Li3Ti2SbO6 (C2/m)

This crystal was built from Li3V2SbO6 (C2/m; itself made from Li3SbNi2O6 by substitution) by replacing V by Ti.

The geometry is from PBE (Quantum ESPRESSO, 40 Ry cutoff) under symmetry constraints. Values from the machine-learned potential MACE-MPA-0 follow a separate relaxation.

Computing times, on virtual CPUs of a shared server
Method | k-points | One run
PBE (Quantum ESPRESSO) | 7×7×6 | 2.7 min on 16 CPUs
MACE-MPA-0 | n/a | under 1 s on 1 CPU
One run is the wall time to compute the 12-atom cell from scratch, at fixed geometry with those k-points, plus any analysis of its bands, orbitals and charges, which differs between methods.

A machine-learned potential finds that this structure, once disturbed, distorts and gains at least 116 meV per atom. The density of states is a broadened average over interpolated bands, and can be 20% or more from the value at the Fermi level itself. PBE often misses the gap of magnetic compounds like this one. The spins were started parallel, and another order may lie lower.

data_Li3Ti2SbO6
_symmetry_space_group_name_H-M 'C2/m'
_symmetry_Int_Tables_number 12
_cell_length_a 5.322
_cell_length_b 9.622
_cell_length_c 5.269
_cell_angle_alpha 90
_cell_angle_beta 106.63
_cell_angle_gamma 90
loop_
_atom_site_label
_atom_site_fract_x
_atom_site_fract_y
_atom_site_fract_z
Li1 0 0.1918 0.5
Li2 0 0.5 0.5
O1 0.6943 0 0.2235
O2 0.234 0.182 0.2372
Ti1 0 0.3284 0
Sb1 0 0 0

Property | PBE | MACE-MPA-0
Formation energy (eV/atom) | −2.074 | n/a
Spin moment per atom (μB) | 0.17 | n/a
Volume per atom (Å³) | 10.77 | 10.31
Bulk modulus (GPa) | n/a | 117
Density of states within 0.4 eV of E_F (states/eV per atom) | 0.36 | n/a

It has no band gap in PBE, and the states at the Fermi level are mainly Ti d.

At 0 K, MACE-MPA-0 finds it unstable, with imaginary vibration at the zone centre (down to 56i cm⁻¹).